Crystal record: Be2ZnCdTe4 (Pm)

Be2ZnCdTe4 was built from BeZnSe2 (Pmn21) by replacing 50% of the Zn by Cd in an ordered pattern, then replacing Se by Te.

Our DFT code relaxed the cell in r2SCAN, with our DFT code's soft PAW datasets, plane waves to 500 eV, Gaussian smearing of 0.02 eV. That geometry also served for the hybrid HSE06 (VASP). A copy was also relaxed with PBEsol (our DFT code).

Computing times, on virtual CPUs of a shared AMD EPYC server
Method | k-points | One run
r2SCAN (our DFT code) | 6×3×5 | 80 s on 1 CPU
PBEsol (our DFT code) | 6×3×5 | 53 s on 1 CPU
r2SCAN+D3(BJ)-ATM (our DFT code) | 6×3×5 | 35 s on 1 CPU
HSE06 (VASP) | 4×2×3 | not given
sX-LDA (VASP) | 4×2×3 | not given
One run is the wall time to compute the 8-atom cell from scratch, at fixed geometry with those k-points, plus any analysis of its bands, orbitals and charges, which differs between methods.

Spin-orbit coupling is left out of the properties listed below, though the crystal holds Te.

Property | Method and value
Band gap (eV) | r2SCAN gives 2.12, HSE06 gives 2.50, PBEsol gives 1.64
Formation energy (eV/atom) | r2SCAN gives −0.482, PBEsol gives −0.341
Volume per atom (Å³) | r2SCAN gives 26.87, PBEsol gives 26.11
Mean static permittivity | r2SCAN gives 9.7, PBEsol gives 10.4
Bulk modulus (GPa) | PBEsol gives 52
Harmonic-mean electron mass (m_e) | r2SCAN gives 0.397, PBEsol gives 0.388

In r2SCAN the gap is direct; the valence edge is mainly Te p. Local-orbital LDA in the program GPAW disagrees on the harmonic-mean electron mass, giving 0.129 m_e. OptPBE-vdW in the program VASP disagrees on the harmonic-mean electron mass, giving 0.145 m_e.

At 0 K, r2SCAN finds no imaginary vibration at the zone centre.

The crystal is monoclinic (Pm). Its primitive cell in POSCAR format:
Be2ZnCdTe4
1.0
4.2067 0 0
0 8.5243 0.0007
0 0.0005 5.9955
Be Cd Zn Te
2 1 1 4
Direct
0 0.6168 0.9958
0.5 0.39 0.4974
0 0.1352 0.9967
0.5 0.8577 0.4999
0 0.4016 0.7242
0.5 0.6108 0.2265
0 0.851 0.7627
0.5 0.1369 0.3023